Computed properties of CuBi2InSe5 (P3m1)

The starting structure is that of Pb2Bi2S3Te2 (P-3m1), with S replaced by Se and Te replaced by Se and Pb replaced by equal parts of Cu and In in one ordered arrangement.

How was it computed?
GPAW relaxed the cell in PBE+D3(BJ), with GPAW's PBE PAW data sets, plane waves to 550 eV, Gaussian smearing of 0.1 eV, D3(BJ) dispersion. That geometry also served for the hybrid HSEsol (VASP).

Computing times, on virtual CPUs of a shared server
Method | k-points | One run
PBE+D3(BJ) (GPAW) | 9×9×2 | 3.1 min on 2 CPUs
r2SCAN+D4 (VASP) | 9×9×2 | not given
HSEsol (VASP) | 5×5×1 | not given
One run is the wall time to compute the 9-atom cell from scratch, at fixed geometry with those k-points, plus any analysis of its bands, orbitals and charges, which differs between methods.

A machine-learned potential finds that this structure, once disturbed, distorts and gains at least 29 meV per atom. The HSEsol k-mesh misses a band edge, which was reached by a step of 0.38 eV along the PBE+D3(BJ) bands. Spin-orbit coupling is left out of the properties listed below, though the crystal holds Bi.

Where are the atoms?
The crystal is trigonal (P3m1). Its primitive cell in extended XYZ format, in Å:
9
Lattice="4.0424 0 0 -2.0212 3.5009 0 0 0 15.5677" pbc="T T T"
Cu 0 2.334 9.717
Se 0 2.334 4.755
Se 2.021 1.167 10.571
Se 0 0 7.918
Se 0 2.334 14.182
Se 2.021 1.167 1.135
In 2.021 1.167 6.471
Bi 0 0 2.746
Bi 0 0 12.56

In has 6 Se at 2.75 to 2.90 Å; Cu has 6 Se at 2.49 to 2.95 Å; Bi has 6 Se at 2.84 to 3.08 Å.

What does the calculation predict?
Property | Method and value
Band gap (eV) | PBE+D3(BJ) gives 0.00, HSEsol gives 0.36
Formation energy (eV/atom) | PBE+D3(BJ) gives −0.333
Volume per atom (Å³) | PBE+D3(BJ) gives 24.48

It has no band gap in PBE+D3(BJ).